Relaxed structures: Hf6N2O

In Hf6N2O, one N atom in 6 was replaced by P or Se. All runs used one cell of 27 atoms, in which the atoms and the lattice relaxed.

Hf6N2O (P-31m), relaxed in r2SCAN (our DFT code):
{"group": "P-31m", "cell": {"a": 5.576, "c": 5.108}, "sites": [["Hf", "6k", 0, 0.3361, 0.2534], ["N", "2d", "1/3", "2/3", 0.5], ["O", "1a", 0, 0, 0]]}

Hf6N2O (P-31m), relaxed in PBEsol (our DFT code):
{"group": "P-31m", "cell": {"a": 5.534, "c": 5.081}, "sites": [["Hf", "6k", 0, 0.3361, 0.2535], ["N", "2d", "1/3", "2/3", 0.5], ["O", "1a", 0, 0, 0]]}

Hf6N2O (P-31m), relaxed in vdW-DF3-opt1 (Quantum ESPRESSO):
{"group": "P-31m", "cell": {"a": 5.533, "c": 5.081}, "sites": [["Hf", "6k", 0, 0.3359, 0.2531], ["N", "2d", "1/3", "2/3", 0.5], ["O", "1a", 0, 0, 0]]}

Hf6N2O (P-31m), relaxed in r2SCAN+D3(BJ)-ATM+SOC (our DFT code):
{"group": "P-31m", "cell": {"a": 5.559, "c": 5.092}, "sites": [["Hf", "6k", 0, 0.3361, 0.2532], ["N", "2d", "1/3", "2/3", 0.5], ["O", "1a", 0, 0, 0]]}

Hf6N2O (P-31m), relaxed in HSE06 (our DFT code):
{"group": "P-31m", "cell": {"a": 5.585, "c": 5.113}, "sites": [["Hf", "6k", 0, 0.3364, 0.2543], ["N", "2d", "1/3", "2/3", 0.5], ["O", "1a", 0, 0, 0]]}

P substituting for N in Hf6N2O (P-31m), 1 in 6, relaxed in r2SCAN (our DFT code):
{"group": "R32", "cell": {"a": 9.776, "c": 15.461}, "sites": [["Hf", "18f", 0.0938, 0.5394, 0.7557], ["Hf", "18f", 0.1089, 0.2182, 0.4148], ["Hf", "18f", 0.109, 0.2204, 0.7478], ["N", "6c", 0, 0, 0.3316], ["N", "9d", 0, 0.3372, 0], ["O", "9e", 0, 0.6655, 0.5], ["P", "3a", 0, 0, 0]]}

P substituting for N in Hf6N2O (P-31m), 1 in 6, relaxed in PBEsol (our DFT code):
{"group": "R32", "cell": {"a": 9.703, "c": 15.375}, "sites": [["Hf", "18f", 0.0937, 0.539, 0.2556], ["Hf", "18f", 0.109, 0.8908, 0.9147], ["Hf", "18f", 0.1094, 0.2209, 0.2477], ["N", "6c", 0, 0, 0.1683], ["N", "9e", 0, 0.3376, 0.5], ["O", "9d", 0, 0.6657, 0], ["P", "3b", 0, 0, 0.5]]}

P substituting for N in Hf6N2O (P-31m), 1 in 6, relaxed in vdW-DF3-opt1 (Quantum ESPRESSO):
{"group": "R32", "cell": {"a": 9.705, "c": 15.375}, "sites": [["Hf", "18f", 0.0932, 0.5385, 0.2559], ["Hf", "18f", 0.1089, 0.8906, 0.9148], ["Hf", "18f", 0.1096, 0.2209, 0.2479], ["N", "6c", 0, 0, 0.1684], ["N", "9e", 0, 0.3377, 0.5], ["O", "9d", 0, 0.6656, 0], ["P", "3b", 0, 0, 0.5]]}

P substituting for N in Hf6N2O (P-31m), 1 in 6, relaxed in r2SCAN+D3(BJ)-ATM+SOC (our DFT code):
{"group": "R32", "cell": {"a": 9.747, "c": 15.41}, "sites": [["Hf", "18f", 0.094, 0.5395, 0.7557], ["Hf", "18f", 0.109, 0.2183, 0.4149], ["Hf", "18f", 0.1091, 0.2205, 0.7479], ["N", "6c", 0, 0, 0.3316], ["N", "9d", 0, 0.3372, 0], ["O", "9e", 0, 0.6655, 0.5], ["P", "3a", 0, 0, 0]]}

P substituting for N in Hf6N2O (P-31m), 1 in 6, relaxed in HSE06 (our DFT code):
{"group": "R32", "cell": {"a": 9.789, "c": 15.482}, "sites": [["Hf", "18f", 0.0938, 0.5395, 0.2558], ["Hf", "18f", 0.1083, 0.2179, 0.9148], ["Hf", "18f", 0.1087, 0.2202, 0.2475], ["N", "6c", 0, 0, 0.1685], ["N", "9e", 0, 0.3368, 0.5], ["O", "9d", 0, 0.6656, 0], ["P", "3b", 0, 0, 0.5]]}

P substituting for N in Hf6N2O (P-31m), 1 in 6, relaxed in rev-vdW-DF2 (CP2K):
{"group": "R32", "cell": {"a": 9.754, "c": 15.47}, "sites": [["Hf", "18f", 0.0935, 0.5392, 0.2556], ["Hf", "18f", 0.1092, 0.2184, 0.9146], ["Hf", "18f", 0.1093, 0.2205, 0.2478], ["N", "6c", 0, 0, 0.1684], ["N", "9e", 0, 0.3373, 0.5], ["O", "9d", 0, 0.6659, 0], ["P", "3b", 0, 0, 0.5]]}

Se substituting for N in Hf6N2O (P-31m), 1 in 6, relaxed in r2SCAN (our DFT code):
{"group": "R32", "cell": {"a": 9.804, "c": 15.521}, "sites": [["Hf", "18f", 0.0892, 0.5356, 0.2588], ["Hf", "18f", 0.1079, 0.2167, 0.9142], ["Hf", "18f", 0.1092, 0.2207, 0.2483], ["N", "6c", 0, 0, 0.1692], ["N", "9e", 0, 0.3364, 0.5], ["O", "9d", 0, 0.6685, 0], ["Se", "3b", 0, 0, 0.5]]}

Se substituting for N in Hf6N2O (P-31m), 1 in 6, relaxed in PBEsol (our DFT code):
{"group": "R32", "cell": {"a": 9.734, "c": 15.424}, "sites": [["Hf", "18f", 0.0889, 0.5351, 0.7584], ["Hf", "18f", 0.1084, 0.2169, 0.414], ["Hf", "18f", 0.1098, 0.221, 0.748], ["N", "6c", 0, 0, 0.331], ["N", "9d", 0, 0.3371, 0], ["O", "9e", 0, 0.6682, 0.5], ["Se", "3a", 0, 0, 0]]}

Se substituting for N in Hf6N2O (P-31m), 1 in 6, relaxed in vdW-DF3-opt1 (Quantum ESPRESSO):
{"group": "R32", "cell": {"a": 9.734, "c": 15.426}, "sites": [["Hf", "18f", 0.0885, 0.5346, 0.7587], ["Hf", "18f", 0.1084, 0.8915, 0.4141], ["Hf", "18f", 0.11, 0.2211, 0.7483], ["N", "6c", 0, 0, 0.3309], ["N", "9d", 0, 0.3371, 0], ["O", "9e", 0, 0.6681, 0.5], ["Se", "3a", 0, 0, 0]]}

Se substituting for N in Hf6N2O (P-31m), 1 in 6, relaxed in r2SCAN+D3(BJ)-ATM+SOC (our DFT code):
{"group": "R32", "cell": {"a": 9.774, "c": 15.47}, "sites": [["Hf", "18f", 0.0894, 0.5357, 0.7588], ["Hf", "18f", 0.108, 0.2168, 0.4143], ["Hf", "18f", 0.1094, 0.2208, 0.7483], ["N", "6c", 0, 0, 0.3309], ["N", "9d", 0, 0.3364, 0], ["O", "9e", 0, 0.6684, 0.5], ["Se", "3a", 0, 0, 0]]}

Se substituting for N in Hf6N2O (P-31m), 1 in 6, relaxed in HSE06 (our DFT code):
{"group": "R32", "cell": {"a": 9.813, "c": 15.547}, "sites": [["Hf", "18f", 0.0895, 0.5359, 0.2592], ["Hf", "18f", 0.1073, 0.2164, 0.9143], ["Hf", "18f", 0.109, 0.2208, 0.2481], ["N", "6c", 0, 0, 0.1694], ["N", "9e", 0, 0.3359, 0.5], ["O", "9d", 0, 0.669, 0], ["Se", "3b", 0, 0, 0.5]]}

Se substituting for N in Hf6N2O (P-31m), 1 in 6, relaxed in rev-vdW-DF2 (CP2K):
{"group": "R32", "cell": {"a": 9.783, "c": 15.537}, "sites": [["Hf", "18f", 0.0886, 0.5352, 0.7588], ["Hf", "18f", 0.1081, 0.2168, 0.414], ["Hf", "18f", 0.1096, 0.2207, 0.7481], ["N", "6c", 0, 0, 0.331], ["N", "9d", 0, 0.3366, 0], ["O", "9e", 0, 0.6683, 0.5], ["Se", "3a", 0, 0, 0]]}
